Relaxed structures: Mn2CoO3

Films of Mn2CoO3 with (001) faces were cut to different thicknesses. Each has the bulk's composition, and bare surfaces. Indices refer to the conventional cell of the ordered crystal (Immm). On the cubic axes of the simpler crystal in which Mn and Co aren't told apart, (001) is of the type {110}. The in-plane lattice was held at the bulk's, and all atoms relaxed.

Mn2CoO3 (Immm), spin-polarized, relaxed in PBEsol (Quantum ESPRESSO):
{"group": "Immm", "cell": {"a": 3.035, "b": 4.299, "c": 8.939}, "sites": [["Co", "2c", 0, 0, 0.5], ["Mn", "4i", 0, 0, 0.164], ["O", "2b", 0, 0.5, 0.5], ["O", "4j", 0, 0.5, 0.1697]]}

The (001) surface of Mn2CoO3 (Immm), 4.5 Å film, spin-polarized, relaxed in PBEsol (Quantum ESPRESSO):
6
Lattice="4.2965 0 0 0 3.0357 0 0 0 16.0379" pbc="T T F"
O 0 1.518 6.614
Mn 2.148 1.518 6.568
Co 0 0 8.019
O 2.148 0 8.019
O 0 1.518 9.424
Mn 2.148 1.518 9.47

The (001) surface of Mn2CoO3 (Immm), 8.9 Å film, spin-polarized, relaxed in PBEsol (Quantum ESPRESSO):
12
Lattice="4.2965 0 0 0 3.0357 0 0 0 20.4993" pbc="T T F"
O 0 1.518 6.582
Mn 2.148 1.518 6.608
Co 0 0 7.899
O 2.148 0 8.076
Mn 2.148 1.518 9.513
O 0 1.518 9.551
O 2.148 0 10.949
Mn 0 0 10.986
O 0 1.518 12.424
Co 2.148 1.518 12.6
Mn 0 0 13.892
O 2.148 0 13.918

The (001) surface of Mn2CoO3 (Immm), 13.4 Å film, spin-polarized, relaxed in PBEsol (Quantum ESPRESSO):
18
Lattice="4.2965 0 0 0 3.0357 0 0 0 24.9608" pbc="T T F"
O 0 1.518 6.565
Mn 2.148 1.518 6.586
Co 0 0 7.891
O 2.148 0 8.049
Mn 2.148 1.518 9.502
O 0 1.518 9.579
Mn 0 0 11.01
O 2.148 0 11
O 0 1.518 12.48
Co 2.148 1.518 12.48
Mn 0 0 13.951
O 2.148 0 13.96
O 0 1.518 15.382
Mn 2.148 1.518 15.458
O 2.148 0 16.911
Co 0 0 17.07
O 0 1.518 18.396
Mn 2.148 1.518 18.375

The (001) surface of Mn2CoO3 (Immm), 17.8 Å film, spin-polarized, relaxed in PBEsol (Quantum ESPRESSO):
24
Lattice="4.2965 0 0 0 3.0357 0 0 0 29.4222" pbc="T T F"
O 0 1.518 6.563
Mn 2.148 1.518 6.583
Co 0 0 7.887
O 2.148 0 8.043
Mn 2.148 1.518 9.497
O 0 1.518 9.573
Mn 0 0 11.003
O 2.148 0 11
O 0 1.518 12.47
Co 2.148 1.518 12.491
Mn 0 0 13.941
O 2.148 0 14.005
O 0 1.518 15.417
Mn 2.148 1.518 15.481
Co 0 0 16.931
O 2.148 0 16.952
O 0 1.518 18.422
Mn 2.148 1.518 18.419
O 2.148 0 19.849
Mn 0 0 19.925
O 0 1.518 21.379
Co 2.148 1.518 21.535
Mn 0 0 22.84
O 2.148 0 22.859
